Relaxed structures: IrNi7

In IrNi7, every Ni atom was replaced by Mn, Fe, Ru or Au. Each began in the structure of IrNi7, and the atoms and the lattice relaxed within its symmetry.

IrNi7 (Fm-3m), spin-polarized, relaxed in optB88-vdW (VASP):
{"group": "Fm-3m", "cell": {"a": 7.146}, "sites": [["Ir", "4b", 0, 0, 0.5], ["Ni", "4a", 0, 0, 0], ["Ni", "24d", 0, 0.25, 0.25]]}

IrNi7 (Fm-3m), spin-polarized, relaxed in OFR2 (VASP):
{"group": "Fm-3m", "cell": {"a": 7.057}, "sites": [["Ir", "4b", 0, 0, 0.5], ["Ni", "4a", 0, 0, 0], ["Ni", "24d", 0, 0.25, 0.25]]}

IrMn7 (Fm-3m), spin-polarized, relaxed in optB88-vdW (VASP):
{"group": "Fm-3m", "cell": {"a": 7.118}, "sites": [["Ir", "4b", 0, 0, 0.5], ["Mn", "4a", 0, 0, 0], ["Mn", "24d", 0, 0.25, 0.25]]}

IrMn7 (Fm-3m), spin-polarized, relaxed in OFR2 (VASP) (doubtful):
{"group": "Fm-3m", "cell": {"a": 7.133}, "sites": [["Ir", "4b", 0, 0, 0.5], ["Mn", "4a", 0, 0, 0], ["Mn", "24d", 0, 0.25, 0.25]]}

IrRu7 (Fm-3m), relaxed in optB88-vdW (VASP):
{"group": "Fm-3m", "cell": {"a": 7.633}, "sites": [["Ir", "4b", 0, 0, 0.5], ["Ru", "4a", 0, 0, 0], ["Ru", "24d", 0, 0.25, 0.25]]}

IrRu7 (Fm-3m), relaxed in OFR2 (VASP):
{"group": "Fm-3m", "cell": {"a": 7.566}, "sites": [["Ir", "4b", 0, 0, 0.5], ["Ru", "4a", 0, 0, 0], ["Ru", "24d", 0, 0.25, 0.25]]}

IrAu7 (Fm-3m), relaxed in optB88-vdW (VASP):
{"group": "Fm-3m", "cell": {"a": 8.243}, "sites": [["Au", "4a", 0, 0, 0], ["Au", "24d", 0, 0.25, 0.25], ["Ir", "4b", 0, 0, 0.5]]}

IrAu7 (Fm-3m), relaxed in r2SCAN (VASP):
{"group": "Fm-3m", "cell": {"a": 8.175}, "sites": [["Au", "4a", 0, 0, 0], ["Au", "24d", 0, 0.25, 0.25], ["Ir", "4b", 0, 0, 0.5]]}

IrAu7 (Fm-3m), relaxed in OFR2 (VASP):
{"group": "Fm-3m", "cell": {"a": 8.116}, "sites": [["Au", "4a", 0, 0, 0], ["Au", "24d", 0, 0.25, 0.25], ["Ir", "4b", 0, 0, 0.5]]}

IrRu7 (Fm-3m), held on the lattice of IrNi7, relaxed in PBEsol (GPAW):
{"group": "Fm-3m", "cell": {"a": 7.053}, "sites": [["Ir", "4b", 0, 0, 0.5], ["Ru", "4a", 0, 0, 0], ["Ru", "24d", 0, 0.25, 0.25]]}

IrRu7 (Fm-3m), held on the lattice of IrNi7, relaxed in optB88-vdW (VASP):
{"group": "Fm-3m", "cell": {"a": 7.146}, "sites": [["Ir", "4b", 0, 0, 0.5], ["Ru", "4a", 0, 0, 0], ["Ru", "24d", 0, 0.25, 0.25]]}

IrRu7 (Fm-3m), held on the lattice of IrNi7, relaxed in r2SCAN (VASP):
{"group": "Fm-3m", "cell": {"a": 7.095}, "sites": [["Ir", "4b", 0, 0, 0.5], ["Ru", "4a", 0, 0, 0], ["Ru", "24d", 0, 0.25, 0.25]]}

IrRu7 (Fm-3m), held on the lattice of IrNi7, relaxed in OFR2 (VASP):
{"group": "Fm-3m", "cell": {"a": 7.057}, "sites": [["Ir", "4b", 0, 0, 0.5], ["Ru", "4a", 0, 0, 0], ["Ru", "24d", 0, 0.25, 0.25]]}
